Relaxed structures: SrHf3N4

One point defect at a time was put into SrHf3N4: N vacancy (3-fold site); N interstitial; Sr interstitial. The perfect cell has 48 atoms. Its lattice was held, and the atoms relaxed.

A neutral N vacancy (3-fold site) in SrHf3N4 (P63/mmc), 48-atom cell, relaxed in r2SCAN:
{"group": "P31m", "cell": {"a": 5.633, "c": 22.332}, "sites": [["Hf", "1a", 0, 0, 0.0017], ["Hf", "1a", 0, 0, 0.4999], ["Hf", "2b", "1/3", "2/3", 0.0006], ["Hf", "2b", "1/3", "2/3", 0.4999], ["Hf", "3c", 0, 0.333, 0.882], ["Hf", "3c", 0, 0.3334, 0.6181], ["Hf", "3c", 0, 0.6525, 0.1153], ["Hf", "3c", 0, 0.6674, 0.3823], ["N", "1a", 0, 0, 0.3302], ["N", "1a", 0, 0, 0.6688], ["N", "1a", 0, 0, 0.8313], ["N", "2b", "1/3", "2/3", 0.1693], ["N", "2b", "1/3", "2/3", 0.3312], ["N", "2b", "1/3", "2/3", 0.6689], ["N", "2b", "1/3", "2/3", 0.8315], ["N", "3c", 0, 0.3334, 0.4421], ["N", "3c", 0, 0.3351, 0.0582], ["N", "3c", 0, 0.6666, 0.5581], ["N", "3c", 0, 0.6689, 0.9414], ["Sr", "3c", 0, 0.3396, 0.2515], ["Sr", "3c", 0, 0.6667, 0.7498]]}

A neutral N vacancy (3-fold site) in SrHf3N4 (P63/mmc), 48-atom cell, relaxed in PBEsol:
{"group": "P31m", "cell": {"a": 5.603, "c": 22.168}, "sites": [["Hf", "1a", 0, 0, 0.0014], ["Hf", "1a", 0, 0, 0.4999], ["Hf", "2b", "1/3", "2/3", 0.0003], ["Hf", "2b", "1/3", "2/3", 0.4999], ["Hf", "3c", 0, 0.3331, 0.8819], ["Hf", "3c", 0, 0.3334, 0.6182], ["Hf", "3c", 0, 0.6519, 0.1154], ["Hf", "3c", 0, 0.6674, 0.3823], ["N", "1a", 0, 0, 0.3296], ["N", "1a", 0, 0, 0.6693], ["N", "1a", 0, 0, 0.8308], ["N", "2b", "1/3", "2/3", 0.1698], ["N", "2b", "1/3", "2/3", 0.3306], ["N", "2b", "1/3", "2/3", 0.6694], ["N", "2b", "1/3", "2/3", 0.8309], ["N", "3c", 0, 0.3334, 0.4421], ["N", "3c", 0, 0.3353, 0.0583], ["N", "3c", 0, 0.6666, 0.5581], ["N", "3c", 0, 0.6685, 0.9415], ["Sr", "3c", 0, 0.3393, 0.2517], ["Sr", "3c", 0, 0.6667, 0.7498]]}

A neutral N interstitial in SrHf3N4 (P63/mmc), 48-atom cell, relaxed in r2SCAN:
49
Lattice="0 5.6332 0 -4.8785 -2.8166 0 0 0 22.3317" pbc="T T T"
Hf -0.02 0.04 -0.002
Hf -1.606 2.856 -0.002
N -1.615 -0.869 1.29
N -3.252 1.945 1.284
N -0.012 1.947 1.29
Hf -3.252 -1.772 2.56
Hf -4.877 1.022 2.626
Hf -1.628 1.022 2.626
N -3.252 0.101 3.748
N -0.029 0.101 3.746
N -1.598 2.917 3.746
Sr -3.252 2.194 5.445
Sr -1.626 -0.851 5.59
Sr 0 1.965 5.59
N -3.252 0.608 6.951
N -1.538 2.735 7.488
N -0.088 5.552 7.488
N -3.252 -0.545 7.616
Hf -4.856 0.798 8.517
Hf -1.649 0.798 8.517
Hf -3.252 3.5 8.703
N -3.252 1.653 9.946
N -0.045 1.684 9.972
N -1.581 4.501 9.972
Hf -3.252 -0.167 11.26
Hf -1.613 2.608 11.266
Hf -0.013 5.424 11.266
N -4.873 0.772 12.538
N -1.632 0.772 12.538
N -3.252 3.589 12.527
Hf -3.252 1.734 13.87
Hf -0.002 1.744 13.85
Hf -1.624 4.561 13.85
N -3.252 -0.13 15.003
N -4.874 2.682 14.999
N -1.631 2.682 14.999
Sr -1.624 0.865 16.781
Sr -3.252 3.684 16.783
Sr -0.002 3.682 16.781
N -3.252 -0.009 18.583
N -1.626 2.811 18.579
N 0 5.627 18.579
Hf -1.618 -0.932 19.711
Hf -3.252 1.871 19.717
Hf -0.008 1.884 19.711
N -3.252 -1.851 21.048
N -1.622 0.967 21.027
N -0.004 3.783 21.027
Hf -3.252 0.066 22.329

A neutral N interstitial in SrHf3N4 (P63/mmc), 48-atom cell, relaxed in PBEsol:
49
Lattice="0 5.6029 0 -4.8523 -2.8014 0 0 0 22.1675" pbc="T T T"
N -1.609 -0.866 1.279
N -3.235 1.936 1.273
N -0.008 1.935 1.279
Hf -3.235 -1.763 2.555
Hf -4.849 1.017 2.604
Hf -1.62 1.017 2.604
N -3.235 0.098 3.735
N -0.027 0.101 3.726
N -1.591 2.903 3.726
Sr -3.235 2.184 5.405
Sr -1.611 -0.85 5.55
Sr -0.007 1.951 5.55
N -3.235 0.603 6.894
N -1.533 2.72 7.419
N -0.084 5.522 7.419
N -3.235 -0.543 7.541
Hf -4.833 0.792 8.466
Hf -1.637 0.792 8.466
Hf -3.235 3.475 8.632
N -3.235 1.644 9.88
N -0.043 1.677 9.895
N -1.574 4.479 9.895
Hf -3.235 -0.171 11.175
Hf -1.609 2.599 11.182
Hf -0.009 5.401 11.182
N -4.846 0.769 12.445
N -1.623 0.769 12.445
N -3.235 3.572 12.439
Hf -3.235 1.727 13.769
Hf 0 1.734 13.752
Hf -1.617 4.536 13.752
N -3.235 -0.13 14.903
N -4.849 2.669 14.9
N -1.621 2.669 14.9
Sr -1.615 0.861 16.657
Sr -3.235 3.664 16.658
Sr -0.002 3.663 16.657
N -3.235 -0.008 18.435
N -1.617 2.795 18.431
N 0 5.597 18.431
Hf -1.613 -0.929 19.563
Hf -3.235 1.866 19.567
Hf -0.005 1.872 19.563
N -3.235 -1.841 20.888
N -1.615 0.962 20.877
N -0.003 3.763 20.877
Hf -0.012 0.044 22.165
Hf -3.235 0.057 22.163
Hf -1.605 2.845 22.165

A neutral Sr interstitial in SrHf3N4 (P63/mmc), 48-atom cell, relaxed in r2SCAN:
{"group": "P31m", "cell": {"a": 5.633, "c": 22.332}, "sites": [["Hf", "1a", 0, 0, 0.1113], ["Hf", "1a", 0, 0, 0.4098], ["Hf", "2b", "1/3", "2/3", 0.108], ["Hf", "2b", "1/3", "2/3", 0.3861], ["Hf", "3c", 0, 0.3303, 0.994], ["Hf", "3c", 0, 0.3422, 0.5081], ["Hf", "3c", 0, 0.6638, 0.623], ["Hf", "3c", 0, 0.6677, 0.8793], ["N", "1a", 0, 0, 0.5658], ["N", "1a", 0, 0, 0.9368], ["N", "2b", "1/3", "2/3", 0.5665], ["N", "2b", "1/3", "2/3", 0.9378], ["N", "3c", 0, 0.3212, 0.1588], ["N", "3c", 0, 0.3332, 0.6733], ["N", "3c", 0, 0.3334, 0.829], ["N", "3c", 0, 0.3581, 0.3399], ["N", "3c", 0, 0.656, 0.4518], ["N", "3c", 0, 0.668, 0.05], ["Sr", "1a", 0, 0, 0.2928], ["Sr", "1a", 0, 0, 0.7512], ["Sr", "2b", "1/3", "2/3", 0.7518], ["Sr", "3c", 0, 0.6049, 0.2331]]}

A neutral Sr interstitial in SrHf3N4 (P63/mmc), 48-atom cell, relaxed in PBEsol:
{"group": "P31m", "cell": {"a": 5.603, "c": 22.168}, "sites": [["Hf", "1a", 0, 0, 0.1111], ["Hf", "1a", 0, 0, 0.4081], ["Hf", "2b", "1/3", "2/3", 0.1083], ["Hf", "2b", "1/3", "2/3", 0.3863], ["Hf", "3c", 0, 0.3313, 0.9943], ["Hf", "3c", 0, 0.3419, 0.508], ["Hf", "3c", 0, 0.664, 0.623], ["Hf", "3c", 0, 0.6672, 0.8793], ["N", "1a", 0, 0, 0.5651], ["N", "1a", 0, 0, 0.9371], ["N", "2b", "1/3", "2/3", 0.5661], ["N", "2b", "1/3", "2/3", 0.9379], ["N", "3c", 0, 0.3204, 0.16], ["N", "3c", 0, 0.333, 0.6736], ["N", "3c", 0, 0.3333, 0.8287], ["N", "3c", 0, 0.3547, 0.3393], ["N", "3c", 0, 0.6577, 0.4513], ["N", "3c", 0, 0.6673, 0.0505], ["Sr", "1a", 0, 0, 0.2907], ["Sr", "1a", 0, 0, 0.7512], ["Sr", "2b", "1/3", "2/3", 0.7518], ["Sr", "3c", 0, 0.6026, 0.2337]]}
